Relaxed structures: La2NiS

Films of La2NiS with (001) faces were cut to different thicknesses. Each has the bulk's composition, and bare surfaces. Indices refer to the conventional cell of the ordered crystal (Cmcm). The in-plane lattice was held at the bulk's, and all atoms relaxed.

The (001) surface of La2NiS (Cmcm), 4.1 Å film, relaxed in PBEsol:
8
Lattice="11.7703 0 0 -0.6726 3.9219 0 0 0 15.0585" pbc="T T F"
La 9.821 3.703 6.248
S 6.661 3.161 6.394
La 3.675 2.649 6.855
Ni 0.752 2.148 7.084
Ni 10.345 1.774 7.975
La 7.422 1.273 8.203
S 4.436 0.761 8.665
La 1.277 0.219 8.81

The (001) surface of La2NiS (Cmcm), 6.2 Å film, relaxed in PBEsol:
12
Lattice="11.7703 0 0 -0.6726 3.9219 0 0 0 17.117" pbc="T T F"
S 6.816 3.188 6.446
La 9.642 3.672 6.576
La 4.056 2.714 6.657
Ni 0.264 2.064 6.979
La 1.585 0.272 8.558
S 4.44 0.761 8.558
La 7.239 1.242 8.558
Ni 10.326 1.771 8.558
Ni 0.264 2.064 10.138
La 4.056 2.714 10.46
La 9.642 3.672 10.541
S 6.816 3.188 10.671

The (001) surface of La2NiS (Cmcm), 8.2 Å film, relaxed in PBEsol:
16
Lattice="11.7703 0 0 -0.6726 3.9219 0 0 0 19.1755" pbc="T T F"
S 6.776 3.181 6.461
La 3.993 2.703 6.597
La 9.672 3.677 6.626
Ni 0.428 2.092 6.867
S 4.338 0.744 8.537
Ni 10.512 1.803 8.545
La 1.487 0.255 8.628
La 7.176 1.231 8.561
La 9.611 3.667 10.547
Ni 0.585 2.119 10.631
La 3.922 2.691 10.614
S 6.76 3.178 10.639
Ni 10.67 1.83 12.308
La 1.425 0.244 12.55
La 7.105 1.218 12.579
S 4.321 0.741 12.715
